Relaxed structures: NaN3

A uniaxial stress strained NaN3 along [0001]. Positive strain is tensile. The atoms and the rest of the lattice relaxed, so that the only stress is the imposed one.

NaN3 (R-3m), relaxed in LDA (VASP):
{"group": "R-3m", "cell": {"a": 3.487, "c": 15.154}, "sites": [["N", "3b", 0, 0, 0.5], ["N", "6c", 0, 0, 0.4224], ["Na", "3a", 0, 0, 0]]}

NaN3 (R-3m), +1% uniaxial strain along [0001], relaxed in r2SCAN (VASP):
{"group": "R-3m", "cell": {"a": 3.573, "c": 15.425}, "sites": [["N", "3b", 0, 0, 0.5], ["N", "6c", 0, 0, 0.4236], ["Na", "3a", 0, 0, 0]]}

NaN3 (R-3m), +1% uniaxial strain along [0001], relaxed in PBEsol (Quantum ESPRESSO):
{"group": "R-3m", "cell": {"a": 3.616, "c": 15.433}, "sites": [["N", "3b", 0, 0, 0.5], ["N", "6c", 0, 0, 0.4234], ["Na", "3a", 0, 0, 0]]}

NaN3 (R-3m), +1% uniaxial strain along [0001], relaxed in LDA (VASP):
{"group": "R-3m", "cell": {"a": 3.471, "c": 15.306}, "sites": [["N", "3b", 0, 0, 0.5], ["N", "6c", 0, 0, 0.4232], ["Na", "3a", 0, 0, 0]]}

NaN3 (R-3m), +2% uniaxial strain along [0001], relaxed in r2SCAN (VASP):
{"group": "R-3m", "cell": {"a": 3.56, "c": 15.578}, "sites": [["N", "3b", 0, 0, 0.5], ["N", "6c", 0, 0, 0.4243], ["Na", "3a", 0, 0, 0]]}

NaN3 (R-3m), +2% uniaxial strain along [0001], relaxed in PBEsol (Quantum ESPRESSO):
{"group": "R-3m", "cell": {"a": 3.603, "c": 15.585}, "sites": [["N", "3b", 0, 0, 0.5], ["N", "6c", 0, 0, 0.4241], ["Na", "3a", 0, 0, 0]]}

NaN3 (R-3m), +2% uniaxial strain along [0001], relaxed in LDA (VASP):
{"group": "R-3m", "cell": {"a": 3.455, "c": 15.457}, "sites": [["N", "3b", 0, 0, 0.5], ["N", "6c", 0, 0, 0.4239], ["Na", "3a", 0, 0, 0]]}

NaN3 (R-3m), +3% uniaxial strain along [0001], relaxed in r2SCAN (VASP):
{"group": "R-3m", "cell": {"a": 3.548, "c": 15.731}, "sites": [["N", "3b", 0, 0, 0.5], ["N", "6c", 0, 0, 0.425], ["Na", "3a", 0, 0, 0]]}

NaN3 (R-3m), +3% uniaxial strain along [0001], relaxed in PBEsol (Quantum ESPRESSO):
{"group": "R-3m", "cell": {"a": 3.59, "c": 15.738}, "sites": [["N", "3b", 0, 0, 0.5], ["N", "6c", 0, 0, 0.4249], ["Na", "3a", 0, 0, 0]]}

NaN3 (R-3m), +3% uniaxial strain along [0001], relaxed in LDA (VASP):
{"group": "R-3m", "cell": {"a": 3.441, "c": 15.609}, "sites": [["N", "3b", 0, 0, 0.5], ["N", "6c", 0, 0, 0.4247], ["Na", "3a", 0, 0, 0]]}

NaN3 (R-3m), +3% uniaxial strain along [0001], other dimensions held, relaxed in r2SCAN (VASP):
{"group": "R-3m", "cell": {"a": 3.587, "c": 15.731}, "sites": [["N", "3b", 0, 0, 0.5], ["N", "6c", 0, 0, 0.425], ["Na", "3a", 0, 0, 0]]}

NaN3 (R-3m), +3% uniaxial strain along [0001], other dimensions held, relaxed in PBEsol (Quantum ESPRESSO):
{"group": "R-3m", "cell": {"a": 3.632, "c": 15.738}, "sites": [["N", "3b", 0, 0, 0.5], ["N", "6c", 0, 0, 0.4248], ["Na", "3a", 0, 0, 0]]}

NaN3 (R-3m), +3% uniaxial strain along [0001], other dimensions held, relaxed in LDA (VASP):
{"group": "R-3m", "cell": {"a": 3.487, "c": 15.609}, "sites": [["N", "3b", 0, 0, 0.5], ["N", "6c", 0, 0, 0.4246], ["Na", "3a", 0, 0, 0]]}
